Relaxed structures: Cd5ZnS2Te4

In Cd5ZnS2Te4, one Te atom in 8 (site 3 of 4) was replaced by P, Sb or I. All runs used one cell of 24 atoms, in which the atoms and the lattice relaxed.

Cd5ZnS2Te4 (P1), relaxed in r2SCAN:
24
Lattice="0.0005 8.8535 0.0002 2.5555 4.4267 -7.2603 -11.4054 -2.214 0.0331" pbc="T T T"
Cd -5.169 4.426 -7.07
Cd -5.169 8.853 -7.07
S -6.336 6.64 -6.388
Te 1.349 6.64 -6.35
S -6.336 11.066 -6.388
Te 1.349 11.067 -6.35
Te -2.524 4.426 -6.14
Te -2.524 8.853 -6.14
Cd -6.344 2.212 -3.826
Cd -6.344 6.639 -3.826
Cd 1.052 2.214 -3.54
Zn -2.295 4.427 -3.485
Cd 1.052 6.64 -3.539
Zn -2.295 8.853 -3.485
Te -3.647 2.213 -2.84
Te -3.647 6.64 -2.84
Te -7.657 -0.001 -2.653
Te -7.657 4.426 -2.653
S -0.078 4.427 -2.729
S -0.077 8.854 -2.729
Cd -11.263 2.213 -0.112
Cd -3.844 2.213 -0.061
Cd -11.263 6.64 -0.112
Cd -3.844 6.64 -0.061

Cd5ZnS2Te4 (P1), relaxed in PBEsol:
24
Lattice="0.0008 8.7644 0.0002 2.5344 4.3823 -7.1876 -11.3031 -2.1921 0.0355" pbc="T T T"
Cd -5.12 4.381 -7.001
Cd -5.12 8.763 -7.001
S -6.279 6.572 -6.329
Te 1.327 6.574 -6.283
S -6.279 10.955 -6.329
Te 1.328 10.956 -6.283
Te -2.502 4.382 -6.075
Te -2.502 8.764 -6.075
Cd -6.285 2.19 -3.793
Cd -6.284 6.572 -3.793
Cd 1.051 2.191 -3.498
Cd 1.051 6.573 -3.498
Zn -2.268 4.382 -3.442
Zn -2.268 8.765 -3.442
Te -3.618 2.191 -2.817
Te -3.618 6.573 -2.816
S -0.066 4.382 -2.694
S -0.065 8.765 -2.694
Te -7.58 -0.001 -2.628
Te -7.58 4.381 -2.628
Cd -11.167 2.191 -0.101
Cd -3.817 2.191 -0.064
Cd -11.167 6.573 -0.101
Cd -3.816 6.573 -0.063

P substituting for Te (site 3 of 4) in Cd5ZnS2Te4 (P1), 1 in 8, relaxed in r2SCAN:
24
Lattice="0.0007 8.6693 -0.0143 2.575 4.3467 -7.1873 -11.4314 -2.1682 0.058" pbc="T T T"
Cd -1.391 6.261 -7.158
Cd -1.369 11.096 -7.157
Cd -5.157 8.668 -6.976
Cd -4.927 4.353 -6.851
S -6.35 6.489 -6.332
Te 1.294 6.513 -6.327
S -6.307 10.866 -6.32
Te 1.32 10.855 -6.322
Te -2.484 8.682 -6.117
P -2.56 4.346 -6.019
Cd -6.332 2.142 -3.766
Cd -6.336 6.539 -3.787
Zn -2.281 4.337 -3.696
Cd 1.093 2.173 -3.502
Cd 1.076 6.504 -3.525
Zn -2.309 8.672 -3.463
Te -3.656 2.188 -2.777
S -0.113 4.34 -2.761
Te -3.66 6.492 -2.787
S -0.088 8.675 -2.717
Te -7.672 4.342 -2.623
Te -7.673 0.005 -2.534
Cd -11.284 2.158 -0.145
Cd -11.234 6.513 -0.091

P substituting for Te (site 3 of 4) in Cd5ZnS2Te4 (P1), 1 in 8, relaxed in PBEsol:
24
Lattice="0.0017 8.5763 -0.0085 2.5556 4.2956 -7.1188 -11.3224 -2.1463 0.0636" pbc="T T T"
Cd -1.378 6.188 -7.094
Cd -1.361 10.973 -7.089
Cd -5.092 8.57 -6.902
Cd -4.879 4.301 -6.786
S -6.284 6.414 -6.27
Te 1.277 6.439 -6.26
S -6.241 10.744 -6.257
Te 1.299 10.733 -6.254
Te -2.446 8.582 -6.052
P -2.534 4.295 -5.957
Cd -6.27 6.465 -3.751
Cd -6.266 2.114 -3.734
Zn -2.258 4.291 -3.647
Cd 1.091 2.149 -3.465
Cd 1.076 6.433 -3.483
Zn -2.28 8.577 -3.421
Te -3.628 6.418 -2.753
Te -3.624 2.165 -2.749
S -0.103 4.292 -2.724
S -0.075 8.58 -2.679
Te -7.588 4.291 -2.59
Te -7.592 0.001 -2.506
Cd -11.18 2.135 -0.129
Cd -11.132 6.44 -0.073

Sb substituting for Te (site 3 of 4) in Cd5ZnS2Te4 (P1), 1 in 8, relaxed in r2SCAN:
24
Lattice="0.0004 8.7126 -0.0204 2.5969 4.3734 -7.2861 -11.5363 -2.1788 0.0575" pbc="T T T"
Cd -5.216 8.732 -7.102
Cd -5.174 4.363 -7.036
S -6.413 6.565 -6.393
Te 1.36 6.565 -6.376
S -6.44 10.89 -6.417
Te 1.344 10.902 -6.382
Te -2.536 8.729 -6.202
Sb -2.594 4.374 -6.109
Cd -6.419 2.169 -3.839
Cd -6.414 6.563 -3.839
Cd 1.09 6.543 -3.562
Cd 1.088 2.181 -3.547
Zn -2.249 4.352 -3.522
Zn -2.316 8.724 -3.53
Te -3.697 2.193 -2.855
Te -3.69 6.534 -2.876
S -0.099 8.718 -2.756
Te -7.744 4.367 -2.659
S -0.06 4.366 -2.712
Te -7.764 0.01 -2.62
Cd -3.864 2.085 -0.068
Cd -11.359 2.187 -0.087
Cd -11.399 6.528 -0.112
Cd -3.868 6.611 -0.087

Sb substituting for Te (site 3 of 4) in Cd5ZnS2Te4 (P1), 1 in 8, relaxed in PBEsol:
24
Lattice="0.0009 8.6165 -0.0193 2.5759 4.3245 -7.2128 -11.4375 -2.1554 0.0584" pbc="T T T"
Cd -5.133 4.312 -6.965
Cd -5.165 8.635 -7.03
S -6.387 10.769 -6.358
S -6.356 6.491 -6.333
Te 1.333 6.493 -6.309
Te 1.315 10.779 -6.314
Te -2.513 8.633 -6.141
Sb -2.576 4.325 -6.039
Cd -6.361 2.145 -3.808
Cd -6.353 6.488 -3.805
Cd 1.091 2.155 -3.506
Zn -2.217 4.303 -3.471
Cd 1.089 6.472 -3.521
Zn -2.288 8.628 -3.493
Te -3.661 6.459 -2.857
Te -3.671 2.17 -2.837
S -0.044 4.317 -2.674
S -0.089 8.622 -2.719
Te -7.688 0.009 -2.592
Te -7.671 4.318 -2.632
Cd -3.84 2.061 -0.076
Cd -11.264 2.163 -0.074
Cd -11.31 6.454 -0.1
Cd -3.846 6.542 -0.096

I substituting for Te (site 3 of 4) in Cd5ZnS2Te4 (P1), 1 in 8, relaxed in r2SCAN:
24
Lattice="0.0054 8.9344 -0.0037 2.5778 4.4718 -7.3191 -11.4866 -2.2407 0.0374" pbc="T T T"
Cd -5.457 4.467 -7.252
Cd -5.27 8.934 -7.166
S -6.374 6.707 -6.436
Te 1.396 6.689 -6.354
S -6.377 11.162 -6.446
Te 1.393 11.186 -6.352
I -2.536 4.472 -6.259
Te -2.582 8.938 -6.191
Cd -6.417 2.258 -3.879
Cd -6.411 6.665 -3.872
Cd 1.054 2.232 -3.504
Cd 1.036 6.706 -3.514
Zn -2.245 8.936 -3.515
Zn -2.296 4.465 -3.262
Te -3.665 2.225 -2.902
Te -3.658 6.712 -2.903
Te -7.667 -0.002 -2.726
Te -7.707 4.462 -2.687
S -0.063 4.468 -2.719
S -0.059 8.94 -2.744
Cd -11.346 2.228 -0.08
Cd -3.736 2.403 -0.114
Cd -3.736 6.525 -0.117
Cd -11.343 6.684 -0.128

I substituting for Te (site 3 of 4) in Cd5ZnS2Te4 (P1), 1 in 8, relaxed in PBEsol:
24
Lattice="0.0143 8.8336 -0.0027 2.5574 4.4231 -7.2437 -11.3715 -2.2269 0.0391" pbc="T T T"
Cd -5.366 4.411 -7.17
Cd -5.194 8.828 -7.093
S -6.301 6.627 -6.371
S -6.3 11.031 -6.382
Te 1.378 6.617 -6.285
Te 1.384 11.061 -6.284
I -2.508 4.414 -6.172
Te -2.548 8.834 -6.116
Cd -6.347 2.222 -3.842
Cd -6.333 6.582 -3.833
Cd 1.052 2.207 -3.47
Cd 1.041 6.628 -3.477
Zn -2.213 8.837 -3.463
Zn -2.265 4.413 -3.264
Te -3.637 2.196 -2.878
Te -3.622 6.642 -2.877
Te -7.588 -0.01 -2.697
Te -7.619 4.405 -2.658
S -0.045 4.417 -2.687
S -0.036 8.839 -2.708
Cd -11.235 2.188 -0.075
Cd -3.717 2.356 -0.115
Cd -3.705 6.451 -0.118
Cd -11.225 6.6 -0.116
